Relaxed structures: Hf2WIrO8

One point defect at a time was put into Hf2WIrO8: W-on-Hf antisite; O interstitial; B interstitial. The perfect cell has 24 atoms. Its lattice was held, and the atoms relaxed.

Hf2WIrO8 (Cmmm), spin-polarized, relaxed in r2SCAN+D3(BJ):
{"group": "Cmmm", "cell": {"a": 6.628, "b": 6.648, "c": 6.423}, "sites": [["Hf", "4k", 0, 0, 0.257], ["Ir", "2c", 0, 0.5, 0.5], ["O", "4g", 0.2053, 0, 0], ["O", "4h", 0.1946, 0, 0.5], ["O", "8n", 0, 0.3136, 0.2418], ["W", "2b", 0, 0.5, 0]]}

A neutral W-on-Hf antisite in Hf2WIrO8 (Cmmm), 24-atom cell, spin-polarized, relaxed in r2SCAN:
24
Lattice="6.6408 0 0 0 -6.6674 0 3.3204 3.3337 -6.4317" pbc="T T T"
W 6.641 -3.334 -6.426
W 3.32 0 -6.425
O 6.641 -2.096 -4.886
O 3.32 -1.248 -4.861
O 3.32 1.248 -4.861
O 6.641 2.096 -4.886
Hf 6.641 0 -4.813
Hf 3.32 -3.334 -4.743
O 2.032 -3.334 -3.164
O 4.609 -3.334 -3.164
Ir 6.641 -3.334 -3.191
Ir 3.32 0 -3.197
O 5.354 0 -3.243
O 7.927 0 -3.243
Hf 6.641 0 -1.664
O 3.32 -5.353 -1.555
O 6.641 -4.584 -1.551
W 3.32 -3.334 -1.626
O 6.641 -2.084 -1.551
O 3.32 -1.314 -1.555
O 1.963 -3.334 -0.069
O 4.678 -3.334 -0.069
O 1.369 0 -0.003
O 5.272 0 -0.003

A neutral W-on-Hf antisite in Hf2WIrO8 (Cmmm), 24-atom cell, spin-polarized, relaxed in PBEsol:
24
Lattice="6.6393 0 0 0 -6.6397 0 3.3196 3.3198 -6.4021" pbc="T T T"
O 4.674 -3.32 -6.397
O 8.605 -3.32 -6.397
W 3.32 0 -6.391
O 6.639 -2.098 -4.865
O 6.639 2.098 -4.865
O 3.32 -1.229 -4.819
Hf 6.639 0 -4.801
O 3.32 1.229 -4.819
Hf 3.32 -3.32 -4.728
Ir 6.639 -3.32 -3.174
Ir 3.32 0 -3.168
O 5.346 0 -3.238
O 7.933 0 -3.238
O 2.021 -3.32 -3.131
O 4.618 -3.32 -3.131
W 3.32 -3.32 -1.632
Hf 6.639 0 -1.649
O 3.32 -5.325 -1.536
O 6.639 -4.56 -1.544
O 6.639 -2.08 -1.544
O 3.32 -1.315 -1.536
O 1.967 -3.32 -0.109
O 4.672 -3.32 -0.109
W 3.32 0 -0.004

A neutral W-on-Hf antisite in Hf2WIrO8 (Cmmm), 24-atom cell, spin-polarized, relaxed in r2SCAN+D3(BJ):
24
Lattice="6.6281 0 0 0 -6.6484 0 3.314 3.3242 -6.4234" pbc="T T T"
W 6.628 -3.324 -6.418
W 3.314 0 -6.417
O 6.628 -2.09 -4.878
O 3.314 -1.244 -4.853
O 3.314 1.244 -4.853
O 6.628 2.09 -4.878
Hf 6.628 0 -4.807
Hf 3.314 -3.324 -4.738
O 2.027 -3.324 -3.16
O 4.601 -3.324 -3.16
Ir 6.628 -3.324 -3.187
Ir 3.314 0 -3.193
O 5.343 0 -3.239
O 7.913 0 -3.239
Hf 6.628 0 -1.662
O 3.314 -5.338 -1.554
W 3.314 -3.324 -1.625
O 3.314 -1.31 -1.554
O 6.628 -4.571 -1.55
O 6.628 -2.078 -1.55
O 1.96 -3.324 -0.07
O 4.668 -3.324 -0.07
O 1.365 0 -0.003
O 5.263 0 -0.003

A neutral O interstitial in Hf2WIrO8 (Cmmm), 24-atom cell, spin-polarized, relaxed in r2SCAN:
25
Lattice="6.6408 0 0 0 -6.6674 0 3.3204 3.3337 -6.4317" pbc="T T T"
O 5.195 -0.197 -6.389
O 7.865 -0.242 -6.267
W 9.748 -0.244 -6.282
O 6.285 2.108 -5.002
O 6.63 -2.173 -4.868
Hf 3.544 -3.682 -4.845
O 3.277 -1.351 -4.732
Hf 6.427 0.097 -4.749
O 3.63 0.952 -4.589
O 1.996 -3.732 -3.59
Ir 6.677 -3.398 -3.273
O 7.924 0.154 -3.319
O 4.535 -3.282 -3.12
O 5.351 -0.252 -3.017
Ir 3.33 -0.155 -3.036
O 7.728 -2.116 -2.111
Hf 2.852 -3.216 -1.773
Hf 6.838 -0.339 -1.649
O 3.266 -5.343 -1.544
O 6.603 -4.503 -1.47
O 3.41 -1.323 -1.19
O 6.293 -1.806 -0.242
O 1.392 -6.451 -0.07
W 3.43 -6.466 -0.052
O 5.266 -6.381 -0.002

A neutral O interstitial in Hf2WIrO8 (Cmmm), 24-atom cell, spin-polarized, relaxed in PBEsol:
25
Lattice="6.6393 0 0 0 -6.6397 0 3.3196 3.3198 -6.4021" pbc="T T T"
O 5.194 -0.201 -6.351
W 9.757 -0.252 -6.248
O 7.86 -0.239 -6.249
O 6.258 2.111 -4.968
Hf 3.541 -3.671 -4.833
O 6.644 -2.172 -4.833
O 3.275 -1.35 -4.687
Hf 6.447 0.099 -4.727
O 3.591 0.933 -4.552
O 1.984 -3.707 -3.59
Ir 6.672 -3.387 -3.256
O 7.936 0.142 -3.3
O 4.546 -3.276 -3.109
Ir 3.327 -0.165 -3
O 5.34 -0.249 -3.008
O 7.718 -2.116 -2.091
Hf 2.849 -3.202 -1.772
O 3.262 -5.304 -1.566
Hf 6.826 -0.331 -1.635
O 6.603 -4.49 -1.488
O 3.422 -1.33 -1.181
O 6.308 -1.785 -0.217
O 1.397 -6.404 -0.076
W 3.428 -6.428 -0.065
O 5.28 -6.341 -0.023

A neutral O interstitial in Hf2WIrO8 (Cmmm), 24-atom cell, spin-polarized, relaxed in r2SCAN+D3(BJ):
25
Lattice="6.6281 0 0 0 -6.6484 0 3.314 3.3242 -6.4234" pbc="T T T"
O 8.576 -3.033 -6.422
O 5.181 -0.204 -6.384
O 7.842 -0.241 -6.267
W 9.726 -0.248 -6.276
O 6.264 2.107 -4.995
O 6.62 -2.161 -4.855
Hf 3.542 -3.671 -4.84
O 3.265 -1.353 -4.725
Hf 6.406 0.096 -4.742
O 3.631 0.943 -4.585
O 1.995 -3.726 -3.586
Ir 6.665 -3.389 -3.266
O 7.906 0.157 -3.321
O 4.531 -3.27 -3.113
O 5.338 -0.256 -3.009
Ir 3.321 -0.158 -3.031
O 1.09 -2.108 -2.105
Hf 2.852 -3.207 -1.77
Hf 6.826 -0.332 -1.646
O 3.264 -5.328 -1.548
O 6.588 -4.499 -1.473
O 3.407 -1.317 -1.184
O 6.28 -1.8 -0.241
O 1.392 -6.423 -0.07
W 3.426 -6.442 -0.049

A neutral B interstitial in Hf2WIrO8 (Cmmm), 24-atom cell, spin-polarized, relaxed in r2SCAN:
25
Lattice="6.6408 0 0 0 -6.6674 0 3.3204 3.3337 -6.4317" pbc="T T T"
O 8.593 -3.279 -6.383
O 7.975 -0.132 -6.425
W 6.649 3.272 -6.413
O 6.433 -1.97 -5.204
O 3.337 -1.346 -4.866
O 3.256 1.127 -4.886
Hf 3.388 -3.413 -4.813
Hf 6.564 0.134 -4.842
O 6.921 2.138 -4.518
B 7.289 -3.839 -3.216
O 2.069 -3.572 -3.216
O 4.644 -3.271 -3.216
Ir 6.268 -2.046 -3.216
O 7.794 -0.43 -3.216
Ir 3.235 -0.116 -3.216
O 5.246 0.21 -3.216
O 6.921 -4.529 -1.913
Hf 3.388 -3.413 -1.619
O 3.337 -1.346 -1.565
Hf 6.564 0.134 -1.59
O 3.256 -5.54 -1.546
O 6.433 -1.97 -1.228
W 6.649 -3.396 -0.019
O 1.952 -3.279 -0.048
O 1.335 -0.132 -0.007

A neutral B interstitial in Hf2WIrO8 (Cmmm), 24-atom cell, spin-polarized, relaxed in PBEsol (doubtful):
25
Lattice="6.6393 0 0 0 -6.6397 0 3.3196 3.3198 -6.4021" pbc="T T T"
O 4.673 3.153 -6.398
W 6.641 3.226 -6.371
O 8.577 -3.317 -6.333
O 6.457 -1.966 -5.181
O 3.271 1.104 -4.887
Hf 3.396 -3.382 -4.791
O 3.309 -1.328 -4.816
Hf 6.548 0.152 -4.833
O 6.902 2.152 -4.493
B 7.286 -3.8 -3.201
O 2.078 -3.571 -3.201
O 4.661 -3.222 -3.201
Ir 6.28 -1.997 -3.201
O 7.794 -0.396 -3.201
Ir 3.227 -0.1 -3.201
O 5.233 0.217 -3.201
O 6.902 -4.487 -1.909
Hf 3.396 -3.382 -1.611
O 3.309 -1.328 -1.586
Hf 6.548 0.152 -1.569
O 3.271 -5.536 -1.515
O 6.457 -1.966 -1.221
O 1.938 -3.317 -0.069
O 4.673 -3.486 -0.004
W 6.641 -3.413 -0.031

A neutral B interstitial in Hf2WIrO8 (Cmmm), 24-atom cell, spin-polarized, relaxed in r2SCAN+D3(BJ):
25
Lattice="6.6281 0 0 0 -6.6484 0 3.314 3.3242 -6.4234" pbc="T T T"
O 8.575 -3.268 -6.372
O 7.961 -0.138 -6.415
W 6.636 3.257 -6.402
O 6.416 -1.963 -5.198
O 3.333 -1.343 -4.858
O 3.247 1.121 -4.881
Hf 3.385 -3.407 -4.806
Hf 6.55 0.136 -4.837
O 6.909 2.137 -4.512
B 7.277 -3.822 -3.212
O 2.067 -3.558 -3.212
O 4.64 -3.268 -3.212
Ir 6.254 -2.035 -3.212
O 7.778 -0.428 -3.212
Ir 3.228 -0.116 -3.212
O 5.234 0.217 -3.212
O 6.909 -4.512 -1.911
Hf 3.385 -3.407 -1.618
O 3.333 -1.343 -1.565
Hf 6.55 0.136 -1.586
O 3.247 -5.527 -1.542
O 6.416 -1.963 -1.225
O 1.947 -3.268 -0.051
W 6.636 -3.392 -0.021
O 1.333 -0.138 -0.009
